Orthorhombic Ca2SiO4 from first principles

Ca2SiO4 was modelled from Ca2SnO4 (Pbam) by replacing Sn by Si.

Method
Our DFT code relaxed the cell in r2SCAN, with our DFT code's soft PAW datasets, plane waves to 500 eV, Gaussian smearing of 0.02 eV. That geometry also served for the hybrid HSE06 (our DFT code). A copy was also relaxed with PBEsol (our DFT code).

Computing times, on virtual CPUs of a shared AMD EPYC server
Method | k-points | One run
r2SCAN (our DFT code) | 5×3×8 | 37 s on 1 CPU
PBEsol (our DFT code) | 5×3×8 | 23 s on 1 CPU
mBJ (VASP) | 5×3×8 | not given
HSE06 (our DFT code) | 3×2×5 | 39 s on 1 CPU
DD-RSH-CAM (our DFT code) | 3×2×5 | 87 s on 1 CPU
HSE06+BSE (VASP) | 4×3×7 | not given
One run is the wall time to compute the 14-atom cell from scratch, at fixed geometry with those k-points, plus any analysis of its bands, orbitals and charges, which differs between methods. One run of DD-RSH-CAM (our DFT code) leaves out the run for its permittivity. The time of a method with +BSE in its name includes its semilocal bands and screening, but not the run whose gap it borrows.

A machine-learned potential finds that this structure, once disturbed, distorts and gains at least 197 meV per atom.

Properties
Band gap (eV): r2SCAN gives 3.95, HSE06 gives 5.11, PBEsol gives 3.36
Formation energy (eV/atom): r2SCAN gives −3.027, PBEsol gives −2.905
Volume per atom (Å³): r2SCAN gives 11.04, PBEsol gives 10.96
Bulk modulus (GPa): PBEsol gives 149

In r2SCAN the gap is indirect; the valence edge is mainly O p. The hybrid DD-RSH-CAM in our DFT code disagrees on the band gap, giving 6.95 eV. Excitons were added by the Bethe-Salpeter equation (HSE06+BSE, in VASP), on r2SCAN bands moved rigidly to the gap of HSE06. The equation's k-mesh and limited bands can put its refractive index 5% off, or 10% near the absorption edge. HSE06's gap is often 1 to 3 eV too narrow in a wide-gap crystal, and about 1 eV in a thin film, which puts the excitons too low by as much, and an index up to 15% too high. In HSE06+BSE, the mean refractive index at 589 nm is 1.90.

Experiment
A sample of this composition has been made, with a cell that fits Pnma (Fan et al., 2021).

Stability
At 0 K, r2SCAN finds it unstable, with imaginary vibration at the zone centre (down to 209i cm⁻¹).

Structure
The crystal is orthorhombic (Pbam). Its primitive cell in fractional coordinates:
a, b, c = 5.606, 9.155, 3.012 Å; α, β, γ = 90°, 90°, 90°
O 0.2058 0.0508 0
O 0.7942 0.9492 0
O 0.7058 0.4492 0
O 0.2942 0.5508 0
O 0.1169 0.8273 0.5
O 0.8831 0.1727 0.5
O 0.6169 0.6727 0.5
O 0.3831 0.3273 0.5
Ca 0.0763 0.3199 0
Ca 0.9237 0.6801 0
Ca 0.5763 0.1801 0
Ca 0.4237 0.8199 0
Si 0 0 0.5
Si 0.5 0.5 0.5